Relaxed structures: Sc5Co4Sb

In Sc5Co4Sb, the spins of the Co atoms were started parallel, alternating in sign from one plane of Co to the next, or absent. Indices refer to the conventional cell of the ordered crystal (P4/mmm). The atoms, the lattice and the sizes of the moments relaxed in each state.

Sc5Co4Sb (P4/mmm), spins ferromagnetic, relaxed in PBEsol:
{"group": "P4/mmm", "cell": {"a": 3.077, "c": 17.087}, "sites": [["Co", "2h", 0.5, 0.5, 0.0903], ["Co", "2h", 0.5, 0.5, 0.2735], ["Sb", "1d", 0.5, 0.5, 0.5], ["Sc", "1a", 0, 0, 0], ["Sc", "2g", 0, 0, 0.1808], ["Sc", "2g", 0, 0, 0.3616]]}

Sc5Co4Sb (P4/mmm), spins ferromagnetic, relaxed in r2SCAN (doubtful):
{"group": "P4/mmm", "cell": {"a": 3.189, "c": 16.898}, "sites": [["Co", "2h", 0.5, 0.5, 0.0924], ["Co", "2h", 0.5, 0.5, 0.2793], ["Sb", "1d", 0.5, 0.5, 0.5], ["Sc", "1a", 0, 0, 0], ["Sc", "2g", 0, 0, 0.1833], ["Sc", "2g", 0, 0, 0.3661]]}

Sc5Co4Sb (P4/mmm), spins alternating (110) planes, relaxed in PBEsol:
{"group": "P4/mmm", "cell": {"a": 3.074, "c": 17.087}, "sites": [["Co", "2h", 0.5, 0.5, 0.0905], ["Co", "2h", 0.5, 0.5, 0.2738], ["Sb", "1d", 0.5, 0.5, 0.5], ["Sc", "1a", 0, 0, 0], ["Sc", "2g", 0, 0, 0.181], ["Sc", "2g", 0, 0, 0.3621]]}

Sc5Co4Sb (P4/mmm), no spin, relaxed in PBEsol:
{"group": "P4/mmm", "cell": {"a": 3.074, "c": 17.092}, "sites": [["Co", "2h", 0.5, 0.5, 0.0904], ["Co", "2h", 0.5, 0.5, 0.2736], ["Sb", "1d", 0.5, 0.5, 0.5], ["Sc", "1a", 0, 0, 0], ["Sc", "2g", 0, 0, 0.1808], ["Sc", "2g", 0, 0, 0.3616]]}

Sc5Co4Sb (P4/mmm), no spin, relaxed in r2SCAN:
{"group": "P4/mmm", "cell": {"a": 3.089, "c": 17.402}, "sites": [["Co", "2h", 0.5, 0.5, 0.0899], ["Co", "2h", 0.5, 0.5, 0.2719], ["Sb", "1d", 0.5, 0.5, 0.5], ["Sc", "1a", 0, 0, 0], ["Sc", "2g", 0, 0, 0.1798], ["Sc", "2g", 0, 0, 0.3603]]}
